Relaxed structures: Zr5Si3

In Zr5Si3, one Zr atom in 20 (14-fold site) was replaced by Mo, Hf or W. All runs used one cell of 32 atoms, in which the atoms and the lattice relaxed.

Zr5Si3 (Fmmm), relaxed in r2SCAN+SOC:
{"group": "Fmmm", "cell": {"a": 9.896, "b": 9.899, "c": 12.481}, "sites": [["Si", "8f", 0.25, 0.25, 0.25], ["Si", "8g", 0.1268, 0, 0.5], ["Si", "8h", 0, 0.1268, 0], ["Zr", "8e", 0.25, 0.25, 0], ["Zr", "16m", 0, 0.1664, 0.3527], ["Zr", "16n", 0.1663, 0, 0.1474]]}

Mo substituting for Zr (14-fold site) in Zr5Si3 (Fmmm), 1 in 20, relaxed in r2SCAN:
{"group": "C2/m", "cell": {"a": 9.787, "b": 12.624, "c": 9.783, "beta": 90.0}, "sites": [["Mo", "2a", 0, 0, 0], ["Si", "4g", 0, 0.2517, 0], ["Si", "4h", 0, 0.25, 0.5], ["Si", "4i", 0.1213, 0, 0.2449], ["Si", "4i", 0.1237, 0.5, 0.7516], ["Si", "4i", 0.2454, 0, 0.8794], ["Si", "4i", 0.2488, 0, 0.6241], ["Zr", "2b", 0, 0.5, 0], ["Zr", "2c", 0, 0, 0.5], ["Zr", "2d", 0, 0.5, 0.5], ["Zr", "8j", 0.0806, 0.1456, 0.7551], ["Zr", "8j", 0.0843, 0.3532, 0.2489], ["Zr", "8j", 0.2451, 0.1465, 0.0813], ["Zr", "8j", 0.249, 0.1461, 0.4161]]}

Mo substituting for Zr (14-fold site) in Zr5Si3 (Fmmm), 1 in 20, relaxed in PBEsol:
{"group": "C2/m", "cell": {"a": 9.722, "b": 12.442, "c": 9.714, "beta": 90.0}, "sites": [["Mo", "2a", 0, 0, 0], ["Si", "4g", 0, 0.2497, 0], ["Si", "4h", 0, 0.25, 0.5], ["Si", "4i", 0.1205, 0, 0.2445], ["Si", "4i", 0.1233, 0.5, 0.7513], ["Si", "4i", 0.245, 0, 0.88], ["Si", "4i", 0.249, 0, 0.6236], ["Zr", "2b", 0, 0.5, 0], ["Zr", "2c", 0, 0, 0.5], ["Zr", "2d", 0, 0.5, 0.5], ["Zr", "8j", 0.0812, 0.1466, 0.7542], ["Zr", "8j", 0.0843, 0.3526, 0.2489], ["Zr", "8j", 0.2461, 0.1474, 0.0818], ["Zr", "8j", 0.2491, 0.1469, 0.4161]]}

Mo substituting for Zr (14-fold site) in Zr5Si3 (Fmmm), 1 in 20, relaxed in r2SCAN+SOC:
{"group": "C2/m", "cell": {"a": 9.787, "b": 12.623, "c": 9.783, "beta": 90.0}, "sites": [["Mo", "2a", 0, 0, 0], ["Si", "4g", 0, 0.2517, 0], ["Si", "4h", 0, 0.25, 0.5], ["Si", "4i", 0.1213, 0, 0.2449], ["Si", "4i", 0.1237, 0.5, 0.7516], ["Si", "4i", 0.2454, 0, 0.8794], ["Si", "4i", 0.2488, 0, 0.6241], ["Zr", "2b", 0, 0.5, 0], ["Zr", "2c", 0, 0, 0.5], ["Zr", "2d", 0, 0.5, 0.5], ["Zr", "8j", 0.0807, 0.1456, 0.7551], ["Zr", "8j", 0.0843, 0.3532, 0.2489], ["Zr", "8j", 0.2451, 0.1465, 0.0814], ["Zr", "8j", 0.2491, 0.1461, 0.4161]]}

Mo substituting for Zr (14-fold site) in Zr5Si3 (Fmmm), 1 in 20, relaxed in HSE06:
{"group": "C2/m", "cell": {"a": 9.746, "b": 12.624, "c": 9.745, "beta": 90.0}, "sites": [["Mo", "2a", 0, 0, 0], ["Si", "4g", 0, 0.2523, 0], ["Si", "4h", 0, 0.25, 0.5], ["Si", "4i", 0.1208, 0, 0.7552], ["Si", "4i", 0.1226, 0.5, 0.248], ["Si", "4i", 0.2458, 0, 0.1198], ["Si", "4i", 0.2487, 0, 0.3767], ["Zr", "2b", 0, 0.5, 0], ["Zr", "2c", 0, 0, 0.5], ["Zr", "2d", 0, 0.5, 0.5], ["Zr", "8j", 0.0807, 0.1452, 0.244], ["Zr", "8j", 0.0847, 0.3531, 0.7511], ["Zr", "8j", 0.2444, 0.1464, 0.9184], ["Zr", "8j", 0.2492, 0.1459, 0.5844]]}

Hf substituting for Zr (14-fold site) in Zr5Si3 (Fmmm), 1 in 20, relaxed in r2SCAN:
{"group": "C2/m", "cell": {"a": 9.882, "b": 12.497, "c": 9.88, "beta": 90.0}, "sites": [["Hf", "2a", 0, 0, 0], ["Si", "4g", 0, 0.2484, 0], ["Si", "4h", 0, 0.2502, 0.5], ["Si", "4i", 0.1223, 0, 0.2486], ["Si", "4i", 0.1234, 0.5, 0.7502], ["Si", "4i", 0.2486, 0, 0.8778], ["Si", "4i", 0.2498, 0, 0.6235], ["Zr", "2b", 0, 0.5, 0], ["Zr", "2c", 0, 0, 0.5], ["Zr", "2d", 0, 0.5, 0.5], ["Zr", "8j", 0.0833, 0.1475, 0.7499], ["Zr", "8j", 0.0837, 0.3529, 0.2495], ["Zr", "8j", 0.2497, 0.1472, 0.4162], ["Zr", "8j", 0.2497, 0.3524, 0.9164]]}

Hf substituting for Zr (14-fold site) in Zr5Si3 (Fmmm), 1 in 20, relaxed in PBEsol:
{"group": "C2/m", "cell": {"a": 9.811, "b": 12.335, "c": 9.805, "beta": 90.0}, "sites": [["Hf", "2a", 0, 0, 0], ["Si", "4g", 0, 0.2486, 0], ["Si", "4h", 0, 0.2501, 0.5], ["Si", "4i", 0.122, 0, 0.2489], ["Si", "4i", 0.1229, 0.5, 0.7502], ["Si", "4i", 0.2489, 0, 0.878], ["Si", "4i", 0.2499, 0, 0.623], ["Zr", "2b", 0, 0.5, 0], ["Zr", "2c", 0, 0, 0.5], ["Zr", "2d", 0, 0.5, 0.5], ["Zr", "8j", 0.0834, 0.1482, 0.7499], ["Zr", "8j", 0.0837, 0.3522, 0.2496], ["Zr", "8j", 0.2497, 0.1479, 0.4163], ["Zr", "8j", 0.2497, 0.3517, 0.9165]]}

Hf substituting for Zr (14-fold site) in Zr5Si3 (Fmmm), 1 in 20, relaxed in r2SCAN+SOC:
{"group": "C2/m", "cell": {"a": 9.881, "b": 12.497, "c": 9.879, "beta": 90.0}, "sites": [["Hf", "2a", 0, 0, 0], ["Si", "4g", 0, 0.2484, 0], ["Si", "4h", 0, 0.2502, 0.5], ["Si", "4i", 0.1222, 0, 0.7515], ["Si", "4i", 0.1234, 0.5, 0.2498], ["Si", "4i", 0.2485, 0, 0.1221], ["Si", "4i", 0.2498, 0, 0.3765], ["Zr", "2b", 0, 0.5, 0], ["Zr", "2c", 0, 0, 0.5], ["Zr", "2d", 0, 0.5, 0.5], ["Zr", "8j", 0.0833, 0.1475, 0.2501], ["Zr", "8j", 0.0838, 0.3529, 0.7506], ["Zr", "8j", 0.2497, 0.1472, 0.5838], ["Zr", "8j", 0.2497, 0.3524, 0.0836]]}

Hf substituting for Zr (14-fold site) in Zr5Si3 (Fmmm), 1 in 20, relaxed in HSE06:
{"group": "C2/m", "cell": {"a": 9.861, "b": 12.442, "c": 9.86, "beta": 90.0}, "sites": [["Hf", "2a", 0, 0, 0], ["Si", "4g", 0, 0.2485, 0], ["Si", "4h", 0, 0.2501, 0.5], ["Si", "4i", 0.1216, 0, 0.249], ["Si", "4i", 0.1224, 0.5, 0.7501], ["Si", "4i", 0.2489, 0, 0.8785], ["Si", "4i", 0.2499, 0, 0.6224], ["Zr", "2b", 0, 0.5, 0], ["Zr", "2c", 0, 0, 0.5], ["Zr", "2d", 0, 0.5, 0.5], ["Zr", "8j", 0.0842, 0.1478, 0.7496], ["Zr", "8j", 0.0845, 0.3527, 0.2495], ["Zr", "8j", 0.2494, 0.3522, 0.9156], ["Zr", "8j", 0.2497, 0.1475, 0.4155]]}

W substituting for Zr (14-fold site) in Zr5Si3 (Fmmm), 1 in 20, relaxed in r2SCAN:
{"group": "C2/m", "cell": {"a": 9.778, "b": 12.636, "c": 9.775, "beta": 90.0}, "sites": [["Si", "4g", 0, 0.2514, 0], ["Si", "4h", 0, 0.2502, 0.5], ["Si", "4i", 0.1208, 0, 0.2439], ["Si", "4i", 0.1239, 0.5, 0.7517], ["Si", "4i", 0.2446, 0, 0.88], ["Si", "4i", 0.2487, 0, 0.6243], ["W", "2a", 0, 0, 0], ["Zr", "2b", 0, 0.5, 0], ["Zr", "2c", 0, 0, 0.5], ["Zr", "2d", 0, 0.5, 0.5], ["Zr", "8j", 0.0806, 0.1457, 0.7553], ["Zr", "8j", 0.0844, 0.3533, 0.2485], ["Zr", "8j", 0.2452, 0.1465, 0.0813], ["Zr", "8j", 0.2489, 0.1461, 0.416]]}

W substituting for Zr (14-fold site) in Zr5Si3 (Fmmm), 1 in 20, relaxed in PBEsol:
{"group": "C2/m", "cell": {"a": 9.717, "b": 12.446, "c": 9.709, "beta": 90.0}, "sites": [["Si", "4g", 0, 0.2491, 0], ["Si", "4h", 0, 0.2501, 0.5], ["Si", "4i", 0.1203, 0, 0.2441], ["Si", "4i", 0.1233, 0.5, 0.7513], ["Si", "4i", 0.2447, 0, 0.8803], ["Si", "4i", 0.249, 0, 0.6236], ["W", "2a", 0, 0, 0], ["Zr", "2b", 0, 0.5, 0], ["Zr", "2c", 0, 0, 0.5], ["Zr", "2d", 0, 0.5, 0.5], ["Zr", "8j", 0.0812, 0.1466, 0.7543], ["Zr", "8j", 0.0844, 0.3526, 0.2486], ["Zr", "8j", 0.2462, 0.1474, 0.0817], ["Zr", "8j", 0.2491, 0.1469, 0.416]]}

W substituting for Zr (14-fold site) in Zr5Si3 (Fmmm), 1 in 20, relaxed in r2SCAN+SOC:
{"group": "C2/m", "cell": {"a": 9.777, "b": 12.636, "c": 9.775, "beta": 90.0}, "sites": [["Si", "4g", 0, 0.2516, 0], ["Si", "4h", 0, 0.2502, 0.5], ["Si", "4i", 0.1207, 0, 0.2439], ["Si", "4i", 0.1238, 0.5, 0.7517], ["Si", "4i", 0.2446, 0, 0.88], ["Si", "4i", 0.2487, 0, 0.6243], ["W", "2a", 0, 0, 0], ["Zr", "2b", 0, 0.5, 0], ["Zr", "2c", 0, 0, 0.5], ["Zr", "2d", 0, 0.5, 0.5], ["Zr", "8j", 0.0807, 0.1457, 0.7553], ["Zr", "8j", 0.0844, 0.3533, 0.2485], ["Zr", "8j", 0.2452, 0.1465, 0.0813], ["Zr", "8j", 0.2489, 0.146, 0.416]]}

W substituting for Zr (14-fold site) in Zr5Si3 (Fmmm), 1 in 20, relaxed in HSE06:
{"group": "C2/m", "cell": {"a": 9.737, "b": 12.636, "c": 9.738, "beta": 90.0}, "sites": [["Si", "4g", 0, 0.2522, 0], ["Si", "4h", 0, 0.2503, 0.5], ["Si", "4i", 0.1202, 0, 0.7562], ["Si", "4i", 0.1227, 0.5, 0.248], ["Si", "4i", 0.2449, 0, 0.119], ["Si", "4i", 0.2486, 0, 0.3765], ["W", "2a", 0, 0, 0], ["Zr", "2b", 0, 0.5, 0], ["Zr", "2c", 0, 0, 0.5], ["Zr", "2d", 0, 0.5, 0.5], ["Zr", "8j", 0.0809, 0.1454, 0.244], ["Zr", "8j", 0.0847, 0.3532, 0.7515], ["Zr", "8j", 0.2448, 0.1465, 0.9184], ["Zr", "8j", 0.249, 0.1458, 0.5845]]}
